CrMn3Te8 (R-3m)

The starting structure is a calculated one from the Alexandria database (agm006024019).

How was it computed?
The geometry is from rVV10 (our DFT code, 420 eV cutoff) under symmetry constraints. Single-point runs followed with the hybrid HSE06 (our DFT code) and r2SCAN+rVV10 (VASP).

Computing times, on virtual CPUs of a shared AMD EPYC server
Method | k-points | One run
rVV10 (our DFT code) | 5×5×5 | 74 s on 2 CPUs
r2SCAN+rVV10 (VASP) | 5×5×5 | not given
HSE06 (our DFT code) | 5×5×5 | 81 s on 16 CPUs
HSE03 (our DFT code) | 3×3×3 | 78 s on 4 CPUs
PBEsol+DMFT (w2dynamics) | 6×6×6 | not given
One run is the wall time to compute the 12-atom cell from scratch, at fixed geometry with those k-points, plus any analysis of its bands, orbitals and charges, which differs between methods. DMFT's k-points and times are for primitive cells, which can have fewer atoms, and one run covers its bands and all the iterations of its loop.

The formation energy's elemental references include antiferromagnetic fcc Mn. HSE06 tends to make a metal's bands too wide and its moments too large, so a GGA is often nearer to measurement. Bulk CrMn3Te8 was computed with parallel spins. At its relaxed geometry under rVV10, the lower of two antiparallel starts ends within 15 meV per magnetic atom, so the true order is left open. The geometry comes from the rVV10 functional, which tends to make lattice constants too large, by up to about 3%.

What does the calculation predict?
Property | Method and value
Formation energy (eV/atom) | rVV10 gives −0.162
Spin moment per atom (μB) | rVV10 gives 0.96, HSE06 gives 0.98, r2SCAN+rVV10 gives 0.98
Volume per atom (Å³) | rVV10 gives 27.33
Bulk modulus (GPa) | rVV10 gives 32

It has no band gap in rVV10, and the states at the Fermi level are mainly Te p and Mn d. It has none in HSE06 either. Dynamical mean-field theory (PBEsol+DMFT in w2dynamics; U = 4.5 eV and J = 0.7 eV on Cr d; U = 6 eV and J = 0.76 eV on Mn d; a static U of 2 eV on Te p) describes the paramagnet at 600 K. Such results depend on U and J, and some true Mott insulators stay metals. The paramagnet is a metal whose carriers scatter off the localised d electrons of Cr, so no mass enhancement is given. It has unscreened d moments of up to 3.3 μB.

What is known of its stability?
At 0 K, rVV10 finds no imaginary vibration at the zone centre.

Where are the atoms?
The crystal is trigonal (R-3m). Its primitive cell in extended XYZ format, in Å:
12
Lattice="3.856 2.2263 6.3668 -3.856 2.2263 6.3668 0 -4.4525 6.3668" pbc="T T T"
Cr 0 0 9.55
Mn 0 -2.226 3.183
Mn 1.928 1.113 3.183
Mn -1.928 1.113 3.183
Te 0 0 4.727
Te 0 0 14.373
Te -1.935 1.117 7.991
Te 1.935 -1.117 11.109
Te 0 -2.234 7.991
Te 0 2.234 11.109
Te 1.935 1.117 7.991
Te -1.935 -1.117 11.109